Crystal record: Li2PbF6 (R3)

The starting structure is a calculated one from the Alexandria database (agm005590516).

VASP relaxed the cell in PBEsol, with PBE PAW potentials (Li_sv, F, Pb_d), a 520 eV cutoff, Gaussian smearing of 0.02 eV. A copy was also relaxed with the hybrid HSE06 (VASP) and the machine-learned potential PET-MAD-S 1.6.

Computing times, on virtual CPUs of a shared Intel Xeon server
Method | k-points | One run
PBEsol (VASP) | 6×6×6 | 3.3 min on 1 CPU
r2SCAN (VASP) | 6×6×6 | 4.1 min on 2 CPUs
TASK (VASP) | 6×6×6 | 33 min on 1 CPU
HSEsol (VASP) | 3×3×3 | 2.8 min on 6 CPUs
HSE06 (VASP) | 3×3×3 | 1.8 min on 8 CPUs
RPA@r2SCAN (VASP) | n/a | 41 min on 16 CPUs
PET-MAD-S 1.6 | n/a | under 1 s on 1 CPU
One run is the wall time to compute the 9-atom cell from scratch, at fixed geometry with those k-points, plus any analysis of its bands, orbitals and charges, which differs between methods. Semilocal runs correct the energies, forces and stresses of HSEsol (VASP) and HSE06 (VASP) for a coarse k-mesh, and a single run's time leaves them out. The RPA's time for a cell covers about twenty starts of its program, on the primitive cell and several k-meshes, which count as one run.

Spin-orbit coupling is left out of the properties listed below, though the crystal holds Pb. The HSE06 k-mesh is coarse, which can put its gap about 0.05 eV off.

data_Li2PbF6
_symmetry_space_group_name_H-M 'R3'
_symmetry_Int_Tables_number 146
_cell_length_a 5.31
_cell_length_b 5.31
_cell_length_c 13.887
_cell_angle_alpha 90
_cell_angle_beta 90
_cell_angle_gamma 120
loop_
_atom_site_label
_atom_site_fract_x
_atom_site_fract_y
_atom_site_fract_z
Li1 0 0 0.0001
Li2 0 0 0.1988
F1 0.0024 0.3387 0.2613
F2 0.2725 0.3044 0.1005
Pb1 0 0 0.5102

Li has 6 F at 1.99 to 2.08 Å; Pb has 6 F at 2.07 to 2.11 Å.

At 0 K, PBEsol finds no imaginary vibration at the zone centre. The RPA's numerical error is about 5 meV per atom in a crystal with a clear gap and 15 in one without, or at times three times that, so it doesn't resolve smaller differences. In RPA@r2SCAN (VASP), at the PBEsol geometry and so with some strain energy, this crystal's formation energy from the elements is −2.471 eV/atom.

Property | PBEsol | HSE06 | PET-MAD-S 1.6
Band gap (eV) | 3.36 | 5.62 | n/a
Formation energy (eV/atom) | −2.399 | −2.469 | −2.604
Volume per atom (Å³) | 12.56 | 12.74 | 12.39
Mean static permittivity | 6.9 | n/a | n/a
Bulk modulus (GPa) | 31 | n/a | 32
Harmonic-mean electron mass (m_e) | 1.046 | 1.034 | n/a

In PBEsol the gap is indirect; the valence edge is mainly F p; the conduction edge is mainly F p and Pb s. TASK in the program VASP disagrees on the harmonic-mean electron mass, giving 1.791 m_e.

A sample of this composition has been made, with a cell that fits P-31m (Bandemehr et al., 2018).